Magnetic moments of Ti3Ni20B6 (Fm-3m)

The starting structure is Materials Project mp-1193912.

Method
VASP relaxed the atoms and the lattice in PBE, with PBE PAW potentials (B, Ti_pv, Ni_pv), a 520 eV cutoff, Gaussian smearing of 0.1 eV and 5×5×5 k-points along the computed cell's own vectors. The spins are collinear and spin–orbit coupling is left out, so no moment has an orbital part. An atom's moment is the part within a sphere round it, so the atoms' moments needn't add up to the cell's.

Computing times, on virtual CPUs of a shared Intel Xeon server
Method | k-points | Work | Runs | Total CPU time
PBE (VASP) | 5×5×5 | 1 cell of 29 atoms, relaxed | 2 | 82 min
A total includes any relaxation, mostly from another method's geometry, and further runs for band edges, spin states, other properties or references, whose cells and meshes can differ.

The PBE formation energy is against the pure elements, each relaxed by the same method, and has no fitted corrections. In a test on known compounds, such values lay typically 0.05 eV per atom from measured enthalpies, and over 0.18 in one case of ten. It doesn't show whether the crystal is stable against other compounds.

Results
Net spin moment of the 29-atom cell: PBE gives 0.00 μB
Formation energy: PBE gives −0.428 eV/atom
Volume: PBE gives 10.01 Å³ per atom

In PBE the state given has no atom with a moment of 0.1 μB or more, and no gap or one of under 0.1 eV. Its spins started with sizes of 1.5 μB on Ni. The crystal was relaxed from a start with parallel spins. No antiparallel start was tried, and one might keep its moments. The relaxation kept the symmetry of the atoms and their starting spins. Any distortions of under 0.02 Å were then averaged out.

Structure
The crystal is cubic, Fm-3m (No. 225), with a = 10.511 Å. These and the sites are of the conventional cell, and the computed one has 29 atoms.

Element | Site | Position | Spin moment in PBE (μB)
B | 24e | 0, 0, 0.2679 | 0.00
Ti | 4a | 0, 0, 0 | 0.00
Ti | 8c | 1/4, 1/4, 1/4 | 0.00
Ni | 32f | 0.1169, 0.1169, 0.3831 | 0.00
Ni | 48h | 0, 0.1708, 0.1708 | 0.00